Orthorhombic Co4AgCu from first principles

The starting structure is that of Co (P6_3/mmc), with 1/6 of the Co replaced by Ag and 1/6 of the Co replaced by Cu in one ordered arrangement.

The geometry is from r2SCAN (500 eV cutoff) under symmetry constraints. Values from the hybrid HSE06 and PBEsol follow a separate relaxation.

Computing times, on virtual CPUs of a shared AMD EPYC server
Method | k-points | One run
r2SCAN | 9×10×10 | 4.8 min on 2 CPUs
PBEsol | 9×10×10 | 3.3 min on 1 CPU
r2SCAN+rVV10 | 9×10×10 | 3 min on 4 CPUs
HSE06 | 7×8×8 | 5.1 min on 16 CPUs
HISS | 7×8×8 | 4.3 min on 16 CPUs
PBEsol+DMFT (w2dynamics) | 10×10×10 | not given
One run is the wall time to compute the 6-atom cell from scratch, at fixed geometry with those k-points, plus any analysis of its bands, orbitals and charges, which differs between methods. DMFT's k-points and times are for primitive cells, which can have fewer atoms, and one run covers its bands and all the iterations of its loop.

r2SCAN tends to overstate a metal's moments. HSE06 tends to make a metal's bands too wide and its moments too large, so a GGA is often nearer to measurement. The density of states is a broadened average over interpolated bands, and can be 20% or more from the value at the Fermi level itself. Bulk Co4AgCu was computed with parallel spins. At its relaxed geometry under PBEsol, the lower of two antiparallel starts ends about 75 meV per magnetic atom higher, and no other order was tried.

data_Co4AgCu
_symmetry_space_group_name_H-M 'Amm2'
_symmetry_Int_Tables_number 38
_cell_length_a 4.136
_cell_length_b 7.817
_cell_length_c 4.491
_cell_angle_alpha 90
_cell_angle_beta 90
_cell_angle_gamma 90
loop_
_atom_site_label
_atom_site_fract_x
_atom_site_fract_y
_atom_site_fract_z
Co1 0 0.1845 0.4787
Co2 0.5 0.1691 0.1758
Cu1 0 0 0.0177
Ag1 0.5 0 0.6734

Property | r2SCAN | HSE06 | PBEsol
Formation energy (eV/atom) | 0.249 | 0.053 | 0.265
Spin moment per atom (μB) | 1.27 | 1.33 | 1.12
Volume per atom (Å³) | 12.10 | 13.30 | 11.66
Bulk modulus (GPa) | 162 | n/a | 189
Density of states at E_F (states/eV per atom) | 0.65 | 0.37 | 0.99

It has no band gap in r2SCAN, and the states at the Fermi level are mainly Co d. It has none in HSE06 or HISS either. Dynamical mean-field theory (PBEsol+DMFT in w2dynamics; U = 7.3 eV and J = 0.88 eV on Co d) describes the paramagnet at 600 K. Such results depend on U and J. The paramagnet is a metal whose quasiparticles are damped, so its mass enhancement is rough. It has a mass enhancement of 3.4 and unscreened d moments of up to 1.2 μB.

At 0 K, PBEsol finds no imaginary vibration at the zone centre. In r2SCAN it is unstable against its elements.